Relaxed structures: Sr2AlBiO6

In Sr2AlBiO6, every Sr atom was replaced by Ca or Ba. Each began in the structure of Sr2AlBiO6, and the atoms and the lattice relaxed within its symmetry.

Sr2AlBiO6 (I4/m), relaxed in r2SCAN+D3(BJ):
{"group": "I4/m", "cell": {"a": 5.551, "c": 8.041}, "sites": [["Al", "2b", 0, 0, 0.5], ["Bi", "2a", 0, 0, 0], ["O", "4e", 0, 0, 0.2591], ["O", "8h", 0.196, 0.7181, 0.5], ["Sr", "4d", 0, 0.5, 0.25]]}

Ca2AlBiO6 (I4/m), unstable to distortion according to a learned potential, relaxed in r2SCAN+D3(BJ):
{"group": "I4/m", "cell": {"a": 5.415, "c": 7.941}, "sites": [["Al", "2b", 0, 0, 0.5], ["Bi", "2a", 0, 0, 0], ["Ca", "4d", 0, 0.5, 0.25], ["O", "4e", 0, 0, 0.2602], ["O", "8h", 0.1714, 0.6945, 0.5]]}

Ba2AlBiO6 (Fm-3m), relaxed in r2SCAN+D3(BJ):
{"group": "Fm-3m", "cell": {"a": 8.101}, "sites": [["Al", "4b", 0, 0, 0.5], ["Ba", "8c", 0.25, 0.25, 0.25], ["Bi", "4a", 0, 0, 0], ["O", "24e", 0, 0, 0.2598]]}

Ca2AlBiO6 (I4/m), held on the lattice of Sr2AlBiO6, relaxed in HSE06:
{"group": "I4/m", "cell": {"a": 5.559, "c": 8.03}, "sites": [["Al", "2b", 0, 0, 0.5], ["Bi", "2a", 0, 0, 0], ["Ca", "4d", 0, 0.5, 0.25], ["O", "4e", 0, 0, 0.2593], ["O", "8h", 0.1786, 0.696, 0.5]]}

Ca2AlBiO6 (I4/m), held on the lattice of Sr2AlBiO6, relaxed in PBEsol:
{"group": "I4/m", "cell": {"a": 5.554, "c": 8.09}, "sites": [["Al", "2b", 0, 0, 0.5], ["Bi", "2a", 0, 0, 0], ["Ca", "4d", 0, 0.5, 0.25], ["O", "4e", 0, 0, 0.2601], ["O", "8h", 0.1711, 0.6937, 0.5]]}

Ca2AlBiO6 (I4/m), held on the lattice of Sr2AlBiO6, relaxed in r2SCAN:
{"group": "I4/m", "cell": {"a": 5.57, "c": 8.068}, "sites": [["Al", "2b", 0, 0, 0.5], ["Bi", "2a", 0, 0, 0], ["Ca", "4d", 0, 0.5, 0.25], ["O", "4e", 0, 0, 0.2601], ["O", "8h", 0.1753, 0.6961, 0.5]]}

Ca2AlBiO6 (I4/m), held on the lattice of Sr2AlBiO6, relaxed in r2SCAN+D3(BJ):
{"group": "I4/m", "cell": {"a": 5.551, "c": 8.042}, "sites": [["Al", "2b", 0, 0, 0.5], ["Bi", "2a", 0, 0, 0], ["Ca", "4d", 0, 0.5, 0.25], ["O", "4e", 0, 0, 0.2602], ["O", "8h", 0.1749, 0.6959, 0.5]]}
